Relaxed structures: Fe13Ge3

In Fe13Ge3, a fraction x of the Ge atoms was replaced by Sn. Every composition used one cell of 16 atoms with 3 of these sites, and the atoms and the lattice relaxed.

Fe13Ge3 (Pm-3m), spin-polarized, relaxed in r2SCAN (VASP):
{"group": "Pm-3m", "cell": {"a": 5.769}, "sites": [["Fe", "1a", 0, 0, 0], ["Fe", "1b", 0.5, 0.5, 0.5], ["Fe", "3c", 0, 0.5, 0.5], ["Fe", "8g", 0.2545, 0.2545, 0.2545], ["Ge", "3d", 0, 0, 0.5]]}

Fe13SnGe2 (P4/mmm), spin-polarized, relaxed in PBEsol (VASP):
{"group": "P4/mmm", "cell": {"a": 5.739, "c": 5.652}, "sites": [["Fe", "1a", 0, 0, 0], ["Fe", "1c", 0.5, 0.5, 0], ["Fe", "1d", 0.5, 0.5, 0.5], ["Fe", "2e", 0, 0.5, 0.5], ["Fe", "8r", 0.2602, 0.2602, 0.2463], ["Ge", "2f", 0, 0.5, 0], ["Sn", "1b", 0, 0, 0.5]]}

Fe13Sn2Ge (P4/mmm), spin-polarized, relaxed in PBEsol (VASP):
{"group": "P4/mmm", "cell": {"a": 5.715, "c": 5.923}, "sites": [["Fe", "1a", 0, 0, 0], ["Fe", "1c", 0.5, 0.5, 0], ["Fe", "1d", 0.5, 0.5, 0.5], ["Fe", "2e", 0, 0.5, 0.5], ["Fe", "8r", 0.2541, 0.2541, 0.2696], ["Ge", "1b", 0, 0, 0.5], ["Sn", "2f", 0, 0.5, 0]]}

Fe13Sn3 (Pm-3m), spin-polarized, relaxed in r2SCAN (VASP):
{"group": "Pm-3m", "cell": {"a": 5.973}, "sites": [["Fe", "1a", 0, 0, 0], ["Fe", "1b", 0.5, 0.5, 0.5], ["Fe", "3c", 0, 0.5, 0.5], ["Fe", "8g", 0.265, 0.265, 0.265], ["Sn", "3d", 0, 0, 0.5]]}
